Relaxed structures: GaAlP2

In GaAlP2, one Al atom in 9 was replaced by Cd or Sn. All runs used one cell of 36 atoms, in which the atoms and the lattice relaxed.

Cd substituting for Al in GaAlP2 (P3m1), 1 in 9, relaxed in PBEsol:
{"group": "R3m", "cell": {"a": 11.576, "c": 19.065}, "sites": [["Al", "3a", 0, 0, 0.1669], ["Al", "3a", 0, 0, 0.5003], ["Al", "18c", 0.0007, 0.3335, 0.5005], ["Cd", "3a", 0, 0, 0.8319], ["Ga", "9b", 0.2211, 0.4422, 0.6673], ["Ga", "9b", 0.222, 0.111, 0.6642], ["Ga", "9b", 0.222, 0.444, 0.9999], ["P", "3a", 0, 0, 0.0417], ["P", "3a", 0, 0, 0.375], ["P", "3a", 0, 0, 0.7017], ["P", "9b", 0.2172, 0.4344, 0.545], ["P", "9b", 0.2216, 0.4431, 0.2071], ["P", "9b", 0.2221, 0.4441, 0.8753], ["P", "18c", 0.0014, 0.3336, 0.3756]]}

Cd substituting for Al in GaAlP2 (P3m1), 1 in 9, relaxed in r2SCAN:
{"group": "R3m", "cell": {"a": 11.604, "c": 19.125}, "sites": [["Al", "3a", 0, 0, 0.1668], ["Al", "3a", 0, 0, 0.5003], ["Al", "18c", 0.0001, 0.3339, 0.1672], ["Cd", "3a", 0, 0, 0.8321], ["Ga", "9b", 0.221, 0.442, 0.6672], ["Ga", "9b", 0.222, 0.444, 0.9998], ["Ga", "9b", 0.2221, 0.111, 0.6642], ["P", "3a", 0, 0, 0.0417], ["P", "3a", 0, 0, 0.3751], ["P", "3a", 0, 0, 0.7013], ["P", "9b", 0.2164, 0.4328, 0.545], ["P", "9b", 0.2216, 0.4432, 0.207], ["P", "9b", 0.2221, 0.4442, 0.8752], ["P", "18c", 0.0013, 0.3335, 0.3757]]}

Sn substituting for Al in GaAlP2 (P3m1), 1 in 9, relaxed in PBEsol:
{"group": "R3m", "cell": {"a": 11.643, "c": 18.922}, "sites": [["Al", "3a", 0, 0, 0.1657], ["Al", "3a", 0, 0, 0.5007], ["Al", "18c", 0.0012, 0.3373, 0.8332], ["Ga", "9b", 0.2206, 0.4412, 0.3331], ["Ga", "9b", 0.2211, 0.4421, 0.6687], ["Ga", "9b", 0.2216, 0.1108, 0.333], ["P", "3a", 0, 0, 0.0395], ["P", "3a", 0, 0, 0.3749], ["P", "3a", 0, 0, 0.7019], ["P", "9b", 0.2143, 0.4285, 0.5437], ["P", "9b", 0.2215, 0.1108, 0.2076], ["P", "9b", 0.2219, 0.111, 0.5416], ["P", "18c", 0.0008, 0.3341, 0.0415], ["Sn", "3a", 0, 0, 0.836]]}

Sn substituting for Al in GaAlP2 (P3m1), 1 in 9, relaxed in r2SCAN:
{"group": "R3m", "cell": {"a": 11.66, "c": 18.998}, "sites": [["Al", "3a", 0, 0, 0.1657], ["Al", "3a", 0, 0, 0.5004], ["Al", "18c", 0.0009, 0.337, 0.8333], ["Ga", "9b", 0.2207, 0.4413, 0.3328], ["Ga", "9b", 0.2209, 0.4418, 0.6685], ["Ga", "9b", 0.2217, 0.1109, 0.3328], ["P", "3a", 0, 0, 0.0397], ["P", "3a", 0, 0, 0.3749], ["P", "3a", 0, 0, 0.7022], ["P", "9b", 0.214, 0.4281, 0.5438], ["P", "9b", 0.2217, 0.1109, 0.2075], ["P", "9b", 0.222, 0.111, 0.5414], ["P", "18c", 0.0002, 0.3326, 0.3751], ["Sn", "3a", 0, 0, 0.8361]]}
